Relaxed structures: NiCuAl

Hydrostatic pressure was applied to NiCuAl. The atoms and the lattice relaxed at each pressure.

NiCuAl (Imma), unstable to distortion according to a learned potential, relaxed in r2SCAN (our DFT code):
{"group": "Imma", "cell": {"a": 4.592, "b": 4.83, "c": 6.636}, "sites": [["Al", "4e", 0, 0.25, 0.1289], ["Cu", "4d", 0.25, 0.25, 0.75], ["Ni", "4b", 0, 0, 0.5]]}

NiCuAl (Imma), unstable to distortion according to a learned potential, relaxed in rVV10 (our DFT code):
{"group": "Imma", "cell": {"a": 4.67, "b": 4.91, "c": 6.739}, "sites": [["Al", "4e", 0, 0.25, 0.1293], ["Cu", "4d", 0.25, 0.25, 0.75], ["Ni", "4b", 0, 0, 0.5]]}

NiCuAl (Imma), unstable to distortion according to a learned potential, relaxed in HSE06 (our DFT code):
{"group": "Imma", "cell": {"a": 4.578, "b": 4.925, "c": 6.65}, "sites": [["Al", "4e", 0, 0.25, 0.129], ["Cu", "4d", 0.25, 0.25, 0.75], ["Ni", "4b", 0, 0, 0.5]]}

NiCuAl (Imma), unstable to distortion according to a learned potential, relaxed in HSEsol (our DFT code):
{"group": "Imma", "cell": {"a": 4.538, "b": 4.869, "c": 6.592}, "sites": [["Al", "4e", 0, 0.25, 0.1288], ["Cu", "4d", 0.25, 0.25, 0.75], ["Ni", "4b", 0, 0, 0.5]]}

NiCuAl (Imma), unstable to distortion according to a learned potential, relaxed in LDA (CP2K):
{"group": "Imma", "cell": {"a": 4.564, "b": 4.76, "c": 6.561}, "sites": [["Al", "4e", 0, 0.25, 0.1294], ["Cu", "4d", 0.25, 0.25, 0.75], ["Ni", "4b", 0, 0, 0.5]]}

NiCuAl (Imma), at 1.5 GPa, relaxed in r2SCAN (our DFT code):
{"group": "Imma", "cell": {"a": 4.58, "b": 4.815, "c": 6.616}, "sites": [["Al", "4e", 0, 0.25, 0.1288], ["Cu", "4d", 0.25, 0.25, 0.75], ["Ni", "4b", 0, 0, 0.5]]}

NiCuAl (Imma), at 1.5 GPa, relaxed in PBEsol (VASP):
{"group": "Imma", "cell": {"a": 4.585, "b": 4.808, "c": 6.607}, "sites": [["Al", "4e", 0, 0.25, 0.1287], ["Cu", "4d", 0.25, 0.25, 0.75], ["Ni", "4b", 0, 0, 0.5]]}

NiCuAl (Imma), at 1.5 GPa, relaxed in rVV10 (our DFT code):
{"group": "Imma", "cell": {"a": 4.656, "b": 4.892, "c": 6.716}, "sites": [["Al", "4e", 0, 0.25, 0.1293], ["Cu", "4d", 0.25, 0.25, 0.75], ["Ni", "4b", 0, 0, 0.5]]}

NiCuAl (Imma), at 1.5 GPa, relaxed in HSE06 (our DFT code):
{"group": "Imma", "cell": {"a": 4.565, "b": 4.906, "c": 6.628}, "sites": [["Al", "4e", 0, 0.25, 0.129], ["Cu", "4d", 0.25, 0.25, 0.75], ["Ni", "4b", 0, 0, 0.5]]}

NiCuAl (Imma), at 1.5 GPa, relaxed in HSEsol (our DFT code):
{"group": "Imma", "cell": {"a": 4.527, "b": 4.853, "c": 6.571}, "sites": [["Al", "4e", 0, 0.25, 0.1287], ["Cu", "4d", 0.25, 0.25, 0.75], ["Ni", "4b", 0, 0, 0.5]]}

NiCuAl (Imma), at 1.5 GPa, relaxed in LDA (CP2K):
{"group": "Imma", "cell": {"a": 4.551, "b": 4.746, "c": 6.543}, "sites": [["Al", "4e", 0, 0.25, 0.1293], ["Cu", "4d", 0.25, 0.25, 0.75], ["Ni", "4b", 0, 0, 0.5]]}

NiCuAl (Imma), at 3 GPa, relaxed in r2SCAN (our DFT code):
{"group": "Imma", "cell": {"a": 4.568, "b": 4.8, "c": 6.597}, "sites": [["Al", "4e", 0, 0.25, 0.1288], ["Cu", "4d", 0.25, 0.25, 0.75], ["Ni", "4b", 0, 0, 0.5]]}

NiCuAl (Imma), at 3 GPa, relaxed in PBEsol (VASP):
{"group": "Imma", "cell": {"a": 4.573, "b": 4.793, "c": 6.587}, "sites": [["Al", "4e", 0, 0.25, 0.1287], ["Cu", "4d", 0.25, 0.25, 0.75], ["Ni", "4b", 0, 0, 0.5]]}

NiCuAl (Imma), at 3 GPa, relaxed in rVV10 (our DFT code):
{"group": "Imma", "cell": {"a": 4.641, "b": 4.875, "c": 6.694}, "sites": [["Al", "4e", 0, 0.25, 0.1293], ["Cu", "4d", 0.25, 0.25, 0.75], ["Ni", "4b", 0, 0, 0.5]]}

NiCuAl (Imma), at 3 GPa, relaxed in HSE06 (our DFT code):
{"group": "Imma", "cell": {"a": 4.553, "b": 4.888, "c": 6.608}, "sites": [["Al", "4e", 0, 0.25, 0.129], ["Cu", "4d", 0.25, 0.25, 0.75], ["Ni", "4b", 0, 0, 0.5]]}

NiCuAl (Imma), at 3 GPa, relaxed in HSEsol (our DFT code):
{"group": "Imma", "cell": {"a": 4.515, "b": 4.837, "c": 6.555}, "sites": [["Al", "4e", 0, 0.25, 0.1287], ["Cu", "4d", 0.25, 0.25, 0.75], ["Ni", "4b", 0, 0, 0.5]]}

NiCuAl (Imma), at 3 GPa, relaxed in LDA (CP2K):
{"group": "Imma", "cell": {"a": 4.54, "b": 4.733, "c": 6.525}, "sites": [["Al", "4e", 0, 0.25, 0.1293], ["Cu", "4d", 0.25, 0.25, 0.75], ["Ni", "4b", 0, 0, 0.5]]}

NiCuAl (Imma), at 4.5 GPa, relaxed in r2SCAN (our DFT code):
{"group": "Imma", "cell": {"a": 4.556, "b": 4.786, "c": 6.579}, "sites": [["Al", "4e", 0, 0.25, 0.1288], ["Cu", "4d", 0.25, 0.25, 0.75], ["Ni", "4b", 0, 0, 0.5]]}

NiCuAl (Imma), at 4.5 GPa, relaxed in PBEsol (VASP):
{"group": "Imma", "cell": {"a": 4.561, "b": 4.778, "c": 6.57}, "sites": [["Al", "4e", 0, 0.25, 0.1287], ["Cu", "4d", 0.25, 0.25, 0.75], ["Ni", "4b", 0, 0, 0.5]]}

NiCuAl (Imma), at 4.5 GPa, relaxed in rVV10 (our DFT code):
{"group": "Imma", "cell": {"a": 4.628, "b": 4.859, "c": 6.673}, "sites": [["Al", "4e", 0, 0.25, 0.1292], ["Cu", "4d", 0.25, 0.25, 0.75], ["Ni", "4b", 0, 0, 0.5]]}

NiCuAl (Imma), at 4.5 GPa, relaxed in HSE06 (our DFT code):
{"group": "Imma", "cell": {"a": 4.541, "b": 4.871, "c": 6.589}, "sites": [["Al", "4e", 0, 0.25, 0.129], ["Cu", "4d", 0.25, 0.25, 0.75], ["Ni", "4b", 0, 0, 0.5]]}

NiCuAl (Imma), at 4.5 GPa, relaxed in HSEsol (our DFT code):
{"group": "Imma", "cell": {"a": 4.505, "b": 4.82, "c": 6.536}, "sites": [["Al", "4e", 0, 0.25, 0.1288], ["Cu", "4d", 0.25, 0.25, 0.75], ["Ni", "4b", 0, 0, 0.5]]}

NiCuAl (Imma), at 4.5 GPa, relaxed in LDA (CP2K):
{"group": "Imma", "cell": {"a": 4.529, "b": 4.721, "c": 6.509}, "sites": [["Al", "4e", 0, 0.25, 0.1292], ["Cu", "4d", 0.25, 0.25, 0.75], ["Ni", "4b", 0, 0, 0.5]]}

NiCuAl (Imma), at 6 GPa, relaxed in r2SCAN (our DFT code):
{"group": "Imma", "cell": {"a": 4.545, "b": 4.773, "c": 6.561}, "sites": [["Al", "4e", 0, 0.25, 0.1287], ["Cu", "4d", 0.25, 0.25, 0.75], ["Ni", "4b", 0, 0, 0.5]]}

NiCuAl (Imma), at 6 GPa, relaxed in PBEsol (VASP):
{"group": "Imma", "cell": {"a": 4.55, "b": 4.765, "c": 6.55}, "sites": [["Al", "4e", 0, 0.25, 0.1286], ["Cu", "4d", 0.25, 0.25, 0.75], ["Ni", "4b", 0, 0, 0.5]]}

NiCuAl (Imma), at 6 GPa, relaxed in rVV10 (our DFT code):
{"group": "Imma", "cell": {"a": 4.615, "b": 4.844, "c": 6.653}, "sites": [["Al", "4e", 0, 0.25, 0.1291], ["Cu", "4d", 0.25, 0.25, 0.75], ["Ni", "4b", 0, 0, 0.5]]}

NiCuAl (Imma), at 6 GPa, relaxed in HSE06 (our DFT code):
{"group": "Imma", "cell": {"a": 4.529, "b": 4.854, "c": 6.571}, "sites": [["Al", "4e", 0, 0.25, 0.129], ["Cu", "4d", 0.25, 0.25, 0.75], ["Ni", "4b", 0, 0, 0.5]]}

NiCuAl (Imma), at 6 GPa, relaxed in HSEsol (our DFT code):
{"group": "Imma", "cell": {"a": 4.493, "b": 4.805, "c": 6.521}, "sites": [["Al", "4e", 0, 0.25, 0.1287], ["Cu", "4d", 0.25, 0.25, 0.75], ["Ni", "4b", 0, 0, 0.5]]}

NiCuAl (Imma), at 6 GPa, relaxed in LDA (CP2K):
{"group": "Imma", "cell": {"a": 4.518, "b": 4.709, "c": 6.492}, "sites": [["Al", "4e", 0, 0.25, 0.1291], ["Cu", "4d", 0.25, 0.25, 0.75], ["Ni", "4b", 0, 0, 0.5]]}
